Relaxed structures: NbRu3

Films of NbRu3 with (111) faces were cut to different thicknesses. Each has the bulk's composition, and bare surfaces. The in-plane lattice was held at the bulk's, and all atoms relaxed.

The (111) surface of NbRu3 (Pm-3m), 4.5 Å film, relaxed in PBE (VASP):
8
Lattice="5.5048 0 0 -2.7524 4.7673 0 0 0 15.2473" pbc="T T F"
Ru 0 1.583 6.587
Nb 2.752 1.589 6.64
Ru -1.382 3.976 6.587
Ru 1.382 3.976 6.587
Nb 0 3.178 8.608
Ru 1.371 0.791 8.66
Ru 4.134 0.791 8.66
Ru 2.752 3.185 8.66

The (111) surface of NbRu3 (Pm-3m), 6.7 Å film, relaxed in PBE (VASP):
12
Lattice="5.5048 0 0 -2.7524 4.7673 0 0 0 17.4947" pbc="T T F"
Ru 0 1.571 6.569
Nb 2.752 1.589 6.623
Ru -1.392 3.982 6.569
Ru 1.392 3.982 6.569
Ru 1.376 0.795 8.747
Ru 4.129 0.795 8.747
Nb 0 3.178 8.747
Ru 2.752 3.178 8.747
Nb 0 0 10.872
Ru 2.752 0.018 10.925
Ru 1.392 2.375 10.925
Ru 4.113 2.375 10.925

The (111) surface of NbRu3 (Pm-3m), 9.0 Å film, relaxed in PBE (VASP):
16
Lattice="5.5048 0 0 -2.7524 4.7673 0 0 0 19.742" pbc="T T F"
Ru 0 1.584 6.566
Nb 2.752 1.589 6.643
Ru -1.381 3.975 6.566
Ru 1.381 3.975 6.566
Ru 1.389 0.802 8.715
Ru 4.115 0.802 8.715
Nb 0 3.178 8.694
Ru 2.752 3.163 8.715
Nb 0 0 11.048
Ru 2.752 0.015 11.027
Ru 1.389 2.376 11.027
Ru 4.115 2.376 11.027
Nb 2.752 1.589 13.099
Ru 0 1.594 13.176
Ru -1.372 3.97 13.176
Ru 1.372 3.97 13.176

The (111) surface of NbRu3 (Pm-3m), 11.2 Å film, relaxed in PBE (VASP):
20
Lattice="5.5048 0 0 -2.7524 4.7673 0 0 0 21.9893" pbc="T T F"
Ru 0 1.581 6.57
Nb 2.752 1.589 6.62
Ru -1.384 3.977 6.57
Ru 1.384 3.977 6.57
Ru 1.379 0.796 8.707
Ru 4.126 0.796 8.707
Ru 2.752 3.175 8.707
Nb 0 3.178 8.754
Nb 0 0 10.995
Ru 2.752 0 10.995
Ru -1.376 2.384 10.995
Ru 1.376 2.384 10.995
Nb 2.752 1.589 13.235
Ru 0 1.592 13.282
Ru -1.374 3.971 13.282
Ru 1.374 3.971 13.282
Ru 1.369 0.79 15.42
Ru 4.136 0.79 15.42
Nb 0 3.178 15.369
Ru 2.752 3.187 15.42
